Relaxed structures: IrCo

Films of IrCo with (10-11) faces were cut to different thicknesses. Each has the bulk's composition, and bare surfaces. Indices refer to the conventional cell of the ordered crystal (P-3m1). On the hexagonal axes of the simpler crystal in which Co and Ir aren't told apart, (10-11) is of the type {20-21}. The in-plane lattice was held at the bulk's, and all atoms relaxed.

IrCo (P-3m1), spin-polarized, relaxed in r2SCAN:
{"group": "P-3m1", "cell": {"a": 2.657, "c": 8.359}, "sites": [["Co", "2d", "1/3", "2/3", 0.1127], ["Ir", "2d", "1/3", "2/3", 0.636]]}

The (10-11) surface of IrCo (P-3m1), 4.4 Å film, spin-polarized, relaxed in PBEsol:
8
Lattice="2.644 0 0 -1.322 8.568 0 0 0 17.1785" pbc="T T F"
Co 0 1.418 6.802
Ir 0 3.739 7.409
Ir 1.322 5.988 7.587
Co 1.322 8.428 8.438
Co 1.322 1.976 8.741
Ir 1.322 4.416 9.591
Ir 0 6.665 9.769
Co 1.322 0.418 10.377

The (10-11) surface of IrCo (P-3m1), 4.4 Å film, spin-polarized, relaxed in r2SCAN (doubtful):
8
Lattice="2.6573 0 0 -1.3287 8.6703 0 0 0 17.1785" pbc="T T F"
Co 0 1.493 6.738
Ir 0 3.781 7.457
Ir 1.329 6.05 7.538
Co 1.329 8.548 8.377
Co 1.329 1.98 8.802
Ir 1.329 4.478 9.641
Ir 0 6.747 9.721
Co 1.329 0.365 10.441

The (10-11) surface of IrCo (P-3m1), 6.6 Å film, spin-polarized, relaxed in PBEsol:
12
Lattice="2.644 0 0 -1.322 8.568 0 0 0 19.385" pbc="T T F"
Co 0 1.446 6.819
Ir 0 3.799 7.437
Ir 1.322 6.025 7.571
Co 1.322 8.492 8.509
Co 1.322 1.952 8.758
Ir 1.322 4.29 9.681
Ir 0 6.725 9.704
Co 1.322 0.496 10.627
Co 0 2.524 10.876
Ir 0 4.991 11.814
Ir 1.322 7.217 11.948
Co 0 1.002 12.566

The (10-11) surface of IrCo (P-3m1), 6.6 Å film, spin-polarized, relaxed in r2SCAN:
12
Lattice="2.6573 0 0 -1.3287 8.6703 0 0 0 19.385" pbc="T T F"
Co 0 1.517 6.761
Ir 0 3.852 7.437
Ir 1.329 6.074 7.571
Co 1.329 8.599 8.458
Co 1.329 1.973 8.792
Ir 1.329 4.319 9.696
Ir 0 6.828 9.689
Co 1.329 0.504 10.593
Co 0 2.549 10.927
Ir 0 5.073 11.814
Ir 1.329 7.295 11.948
Co 0 0.96 12.624

The (10-11) surface of IrCo (P-3m1), 8.8 Å film, spin-polarized, relaxed in PBEsol:
16
Lattice="2.644 0 0 -1.322 8.568 0 0 0 21.5915" pbc="T T F"
Co 0 1.39 6.839
Ir 0 3.754 7.395
Ir 1.322 5.998 7.573
Co 1.322 8.495 8.574
Co 1.322 1.956 8.77
Ir 1.322 4.313 9.631
Ir 0 6.702 9.737
Co 1.322 0.507 10.68
Co 0 2.552 10.912
Ir 0 4.925 11.854
Ir 1.322 7.314 11.961
Co 0 1.104 12.822
Co 1.322 3.133 13.018
Ir 1.322 5.63 14.019
Ir 0 7.874 14.196
Co 1.322 1.67 14.752

The (10-11) surface of IrCo (P-3m1), 8.8 Å film, spin-polarized, relaxed in r2SCAN (doubtful):
16
Lattice="2.6573 0 0 -1.3287 8.6703 0 0 0 21.5915" pbc="T T F"
Co 0 1.496 6.766
Ir 0 3.844 7.386
Ir 1.329 6.085 7.548
Co 1.329 8.617 8.515
Co 1.329 1.986 8.786
Ir 1.329 4.36 9.651
Ir 0 6.797 9.717
Co 1.329 0.523 10.674
Co 0 2.573 10.918
Ir 0 4.97 11.875
Ir 1.329 7.407 11.94
Co 0 1.111 12.805
Co 1.329 3.15 13.076
Ir 1.329 5.682 14.043
Ir 0 7.922 14.205
Co 1.329 1.601 14.826
